Relaxed structures: ZrTi7N4

Biaxial strain was applied to ZrTi7N4 in the (001) plane. Positive strain is tensile. Indices refer to the conventional cell of the ordered crystal (Cm). On the tetragonal axes of the simpler crystal in which Ti and Zr aren't told apart, (001) is of the type {100}. The atoms and the rest of the lattice relaxed, so that the only stress is the imposed one.

ZrTi7N4 (Cm), -2% biaxial strain in the (001) plane, relaxed in PBEsol (VASP):
{"group": "Cm", "cell": {"a": 9.743, "b": 5.963, "c": 5.074, "beta": 91.47}, "sites": [["N", "2a", 0, 0, 0.0044], ["N", "2a", 0.0051, 0.5, 0.9848], ["N", "4b", 0.2458, 0.2551, 0.5078], ["Ti", "2a", 0.1403, 0, 0.6929], ["Ti", "2a", 0.1419, 0.5, 0.6874], ["Ti", "2a", 0.3578, 0.5, 0.3126], ["Ti", "4b", 0.1091, 0.2506, 0.1864], ["Ti", "4b", 0.3921, 0.2544, 0.8116], ["Zr", "2a", 0.3608, 0, 0.3061]]}

ZrTi7N4 (Cm), -1% biaxial strain in the (001) plane, relaxed in PBEsol (VASP):
{"group": "Cm", "cell": {"a": 9.842, "b": 6.023, "c": 5.023, "beta": 91.48}, "sites": [["N", "2a", 0.4947, 0, 0.015], ["N", "2a", 0.5, 0.5, 0.996], ["N", "4b", 0.254, 0.2448, 0.4921], ["Ti", "2a", 0.145, 0, 0.6936], ["Ti", "2a", 0.3549, 0, 0.3066], ["Ti", "2a", 0.3564, 0.5, 0.3009], ["Ti", "4b", 0.1046, 0.2455, 0.1947], ["Ti", "4b", 0.3945, 0.2496, 0.807], ["Zr", "2a", 0.1428, 0.5, 0.7003]]}

ZrTi7N4 (Cm), +1% biaxial strain in the (001) plane, relaxed in PBEsol (VASP):
{"group": "Cm", "cell": {"a": 10.041, "b": 6.145, "c": 4.922, "beta": 91.48}, "sites": [["N", "2a", 0.0058, 0.5, 0.9866], ["N", "2a", 0.4999, 0.5, 0.0027], ["N", "4b", 0.2462, 0.2557, 0.5078], ["Ti", "2a", 0.1497, 0, 0.7111], ["Ti", "2a", 0.1517, 0.5, 0.7065], ["Ti", "2a", 0.3493, 0.5, 0.2939], ["Ti", "4b", 0.0984, 0.2496, 0.2063], ["Ti", "4b", 0.4021, 0.2544, 0.792], ["Zr", "2a", 0.3502, 0, 0.287]]}

ZrTi7N4 (Cm), +2% biaxial strain in the (001) plane, relaxed in PBEsol (VASP):
{"group": "Cm", "cell": {"a": 10.14, "b": 6.206, "c": 4.878, "beta": 91.45}, "sites": [["N", "2a", 0.0002, 0, 0.9976], ["N", "2a", 0.4941, 0, 0.0127], ["N", "4b", 0.2538, 0.2442, 0.4923], ["Ti", "2a", 0.1525, 0, 0.71], ["Ti", "2a", 0.3463, 0, 0.2894], ["Ti", "2a", 0.3484, 0.5, 0.285], ["Ti", "4b", 0.0958, 0.2455, 0.2124], ["Ti", "4b", 0.4037, 0.2508, 0.7895], ["Zr", "2a", 0.152, 0.5, 0.7169]]}

ZrTi7N4 (Cm), +2% biaxial strain in the (001) plane, other dimensions held, relaxed in PBEsol (VASP):
{"group": "Cm", "cell": {"a": 10.14, "b": 6.206, "c": 4.971, "beta": 91.52}, "sites": [["N", "2a", 0, 0, 0.9975], ["N", "2a", 0.4943, 0, 0.0131], ["N", "4b", 0.2538, 0.2444, 0.4924], ["Ti", "2a", 0.1504, 0, 0.7045], ["Ti", "2a", 0.3487, 0, 0.2955], ["Ti", "2a", 0.3503, 0.5, 0.2904], ["Ti", "4b", 0.0982, 0.2452, 0.2061], ["Ti", "4b", 0.4014, 0.2506, 0.7954], ["Zr", "2a", 0.1494, 0.5, 0.7113]]}
